Relaxed structures: Mg2Cd3Zn3O8

Biaxial strain was applied to Mg2Cd3Zn3O8 in the (11-20) plane. Positive strain is tensile. Indices refer to the conventional cell of the ordered crystal (P3m1). The atoms and the rest of the lattice relaxed, so that the only stress is the imposed one.

Mg2Cd3Zn3O8 (P3m1), -1.2% biaxial strain in the (11-20) plane, relaxed in PBEsol (VASP):
{"group": "Cm", "cell": {"a": 5.74, "b": 3.406, "c": 21.777, "beta": 90.0}, "sites": [["Cd", "2a", 0.1701, 0.5, 0.1273], ["Cd", "2a", 0.3296, 0, 0.4988], ["Cd", "2a", 0.3314, 0, 0.7559], ["Mg", "2a", 0.1658, 0.5, 0.367], ["Mg", "2a", 0.3344, 0, 0.9955], ["O", "2a", 0.1675, 0.5, 0.2284], ["O", "2a", 0.1687, 0.5, 0.4564], ["O", "2a", 0.1706, 0.5, 0.714], ["O", "2a", 0.1717, 0.5, 0.9717], ["O", "2a", 0.3285, 0, 0.3431], ["O", "2a", 0.3301, 0, 0.5998], ["O", "2a", 0.3308, 0, 0.085], ["O", "2a", 0.333, 0, 0.8571], ["Zn", "2a", 0.1672, 0.5, 0.6248], ["Zn", "2a", 0.1705, 0.5, 0.8822], ["Zn", "2a", 0.3301, 0, 0.2536]]}

Mg2Cd3Zn3O8 (P3m1), +1.2% biaxial strain in the (11-20) plane, relaxed in PBEsol (VASP):
{"group": "Cm", "cell": {"a": 5.88, "b": 3.307, "c": 22.306, "beta": 90.0}, "sites": [["Cd", "2a", 0.1641, 0.5, 0.5003], ["Cd", "2a", 0.1645, 0.5, 0.2436], ["Cd", "2a", 0.3359, 0, 0.872], ["Mg", "2a", 0.1665, 0.5, 0.0036], ["Mg", "2a", 0.3337, 0, 0.6319], ["O", "2a", 0.1637, 0.5, 0.6576], ["O", "2a", 0.1638, 0.5, 0.4011], ["O", "2a", 0.1641, 0.5, 0.9155], ["O", "2a", 0.1649, 0.5, 0.1442], ["O", "2a", 0.3355, 0, 0.7726], ["O", "2a", 0.3359, 0, 0.5439], ["O", "2a", 0.3363, 0, 0.2867], ["O", "2a", 0.3366, 0, 0.0292], ["Zn", "2a", 0.1653, 0.5, 0.7456], ["Zn", "2a", 0.3339, 0, 0.3743], ["Zn", "2a", 0.3352, 0, 0.1172]]}

Mg2Cd3Zn3O8 (P3m1), +2.4% biaxial strain in the (11-20) plane, relaxed in PBEsol (VASP):
{"group": "Cm", "cell": {"a": 5.95, "b": 3.264, "c": 22.571, "beta": 90.0}, "sites": [["Cd", "2a", 0.1625, 0.5, 0.5], ["Cd", "2a", 0.1629, 0.5, 0.2435], ["Cd", "2a", 0.3376, 0, 0.8717], ["Mg", "2a", 0.1659, 0.5, 0.0032], ["Mg", "2a", 0.3345, 0, 0.6315], ["O", "2a", 0.1614, 0.5, 0.9157], ["O", "2a", 0.1614, 0.5, 0.4014], ["O", "2a", 0.1615, 0.5, 0.6579], ["O", "2a", 0.1629, 0.5, 0.1448], ["O", "2a", 0.3376, 0, 0.7731], ["O", "2a", 0.3387, 0, 0.544], ["O", "2a", 0.3389, 0, 0.0296], ["O", "2a", 0.3392, 0, 0.287], ["Zn", "2a", 0.1643, 0.5, 0.7452], ["Zn", "2a", 0.3344, 0, 0.3739], ["Zn", "2a", 0.3362, 0, 0.117]]}

Mg2Cd3Zn3O8 (P3m1), +2.4% biaxial strain in the (11-20) plane, other dimensions held, relaxed in PBEsol (VASP):
{"group": "Cm", "cell": {"a": 5.95, "b": 3.354, "c": 22.571, "beta": 90.0}, "sites": [["Cd", "2a", 0.1646, 0.5, 0.2441], ["Cd", "2a", 0.1649, 0.5, 0.5006], ["Cd", "2a", 0.3355, 0, 0.8724], ["Mg", "2a", 0.166, 0.5, 0.0034], ["Mg", "2a", 0.3343, 0, 0.6317], ["O", "2a", 0.1642, 0.5, 0.4011], ["O", "2a", 0.1643, 0.5, 0.9151], ["O", "2a", 0.1646, 0.5, 0.1445], ["O", "2a", 0.1648, 0.5, 0.6577], ["O", "2a", 0.3355, 0, 0.0294], ["O", "2a", 0.3357, 0, 0.7728], ["O", "2a", 0.3358, 0, 0.2864], ["O", "2a", 0.336, 0, 0.5434], ["Zn", "2a", 0.1664, 0.5, 0.7455], ["Zn", "2a", 0.3334, 0, 0.374], ["Zn", "2a", 0.3339, 0, 0.1173]]}
